Trigonal PdPtSbNa from first principles

This crystal was built from PdPtSbBi (P3m1; itself made from BiPd by substitution) by replacing Bi by Na.

We optimised the atoms and lattice with plane-wave PBE in VASP, keeping the symmetry. For comparison we relaxed it with the machine-learned potential PET-MAD-S 1.6.

Computing times, on virtual CPUs of a shared server
Method | k-points | One run
PBE (VASP) | 10×10×7 | 48 s on 1 CPU
revTPSS (VASP) | 10×10×7 | 2.8 min on 1 CPU
PET-MAD-S 1.6 | n/a | under 1 s on 1 CPU
One run is the wall time to compute the 4-atom cell from scratch, at fixed geometry with those k-points, plus any analysis of its bands, orbitals and charges, which differs between methods.

The density of states is a broadened average over interpolated bands, and can be 20% or more from the value at the Fermi level itself. The Fermi velocity is from interpolated bands, which at times puts it 10 to 20% too low.

Trigonal, P3m1 (No. 156), with a = 4.215 Å, c = 5.523 Å
Pd 1a (0, 0, 0.495)
Sb 1c (2/3, 1/3, 0.766)
Pt 1a (0, 0, 0.986)
Na 1b (1/3, 2/3, 0.254)

At 0 K, PET-MAD-S 1.6 finds a vibration that is very soft or unstable.

Formation energy (eV/atom): PBE gives −0.175, PET-MAD-S 1.6 gives −0.206
Volume per atom (Å³): PBE gives 21.25, PET-MAD-S 1.6 gives 20.59
Bulk modulus (GPa): PET-MAD-S 1.6 gives 80
Density of states at E_F (states/eV per atom): PBE gives 0.54
Mean Fermi velocity (10⁵ m/s): PBE gives 5.0

It has no band gap in PBE.